Monoclinic Pb2Mg2As2O8ClF from first principles

Pb2Mg2As2O8ClF was built from CaMgAsO4F (Cc) by replacing Ca by Pb, then replacing 50% of the F by Cl in an ordered pattern.

HSE06: hybrid DFT (VASP), gave the structure
r2SCAN: meta-GGA DFT (VASP), relaxed for itself
SevenNet-l3i5: machine-learned potential, relaxed for itself

Computing times, on virtual CPUs of a shared Intel Xeon server
Method | k-points | One run
HSE06 (VASP) | 3×3×2 | 5.2 min on 12 CPUs
r2SCAN (VASP) | 5×5×4 | 4.6 min on 8 CPUs
SCAN+rVV10 (VASP) | 5×5×4 | 12 min on 4 CPUs
mBJ (VASP) | 5×5×4 | 7.1 min on 2 CPUs
HSE03 (VASP) | 3×3×2 | 4 min on 16 CPUs
SevenNet-l3i5 | n/a | 1.2 s on 1 CPU
One run is the wall time to compute the 16-atom cell from scratch, at fixed geometry with those k-points, plus any analysis of its bands, orbitals and charges, which differs between methods. Semilocal runs correct the energies, forces and stresses of HSE06 (VASP) for a coarse k-mesh, and a single run's time leaves them out.

A machine-learned potential finds that this structure, once disturbed, distorts and gains at least 22 meV per atom. Spin-orbit coupling is left out of the properties listed below, though the crystal holds Pb. The HSE06 k-mesh is coarse, which can put its gap about 0.05 eV off.

The crystal is monoclinic (C2). Its primitive cell in extended XYZ format, in Å:
16
Lattice="3.4916 -4.7184 -0.1092 3.4916 4.7184 -0.1092 -3.1649 0 7.2147" pbc="T T T"
O 0.801 -1.904 4.419
O 2.336 1.928 0.823
O 4.538 0.751 2.425
O 3.094 -0.804 5.889
O 0.672 -0.804 1.202
O -0.772 0.751 4.667
O 1.43 1.928 6.268
O 2.965 -1.904 2.673
Cl 3.466 -0.702 -0.061
F 1.883 0.753 3.546
Mg 2.584 0.056 1.928
Mg 1.182 0.056 5.164
Pb 3.466 -3.394 -0.061
Pb 1.883 3.313 3.546
As 1.883 -2.882 3.546
As 3.466 2.856 -0.061

At 0 K, SevenNet-l3i5 finds it unstable, with imaginary vibration at the zone centre (down to 48i cm⁻¹).

Method | Band gap (eV) | Formation energy (eV/atom) | Volume per atom (Å³) | Harmonic-mean electron mass (m_e)
HSE06 | 4.48 | −1.792 | 14.65 | 1.305
r2SCAN | 3.71 | −1.934 | 14.47 | 1.326
SevenNet-l3i5 | n/a | −1.727 | 15.04 | n/a

In HSE06 the gap is indirect. mBJ in the program VASP disagrees on the harmonic-mean electron mass, giving 1.681 m_e.